Crystal record: AgCu3Al3 (I4mm)

AgCu3Al3 was derived from AgCu3In3 (Fmm2; itself made from In by substitution) by replacing In by Al.

Method
The geometry is from PBEsol (our DFT code, 420 eV cutoff) under symmetry constraints. Values from the hybrid HSE06 (our DFT code) and the machine-learned potential MACE-MPA-0 follow a separate relaxation.

Computing times, on virtual CPUs of a shared AMD EPYC server
Method | k-points | One run
PBEsol (our DFT code) | 11×11×11 | 62 s on 1 CPU
r2SCAN (VASP) | 11×11×11 | not given
MS-PBEl (VASP) | 11×11×11 | not given
HSE06 (our DFT code) | 9×9×9 | 2.2 min on 8 CPUs
MACE-MPA-0 | n/a | under 1 s on 1 CPU
One run is the wall time to compute the 7-atom cell from scratch, at fixed geometry with those k-points, plus any analysis of its bands, orbitals and charges, which differs between methods.

The cell's proportions changed by 23% as it relaxed. A machine-learned potential finds that this structure, once disturbed, distorts and gains at least 12 meV per atom. HSE06 tends to make a metal's bands too wide and its moments too large, so a GGA is often nearer to measurement. The density of states is a broadened average over interpolated bands, and can be 20% or more from the value at the Fermi level itself.

Structure
data_AgCu3Al3
_symmetry_space_group_name_H-M 'I4mm'
_symmetry_Int_Tables_number 107
_cell_length_a 3.181
_cell_length_b 3.181
_cell_length_c 18.878
_cell_angle_alpha 90
_cell_angle_beta 90
_cell_angle_gamma 90
loop_
_atom_site_label
_atom_site_fract_x
_atom_site_fract_y
_atom_site_fract_z
Cu1 0 0 0.9915
Cu2 0 0 0.8571
Cu3 0 0 0.287
Ag1 0 0 0.5703
Al1 0 0 0.4246
Al2 0 0 0.7267
Al3 0 0 0.1429

Stability
At 0 K, MACE-MPA-0 finds it unstable against strain.

Properties
Property | PBEsol | HSE06 | MACE-MPA-0
Formation energy (eV/atom) | −0.129 | −0.127 | −0.104
Volume per atom (Å³) | 13.64 | 14.01 | 14.19
Density of states at E_F (states/eV per atom) | 0.21 | 0.14 | n/a

It has no band gap in PBEsol. It has none in HSE06 either.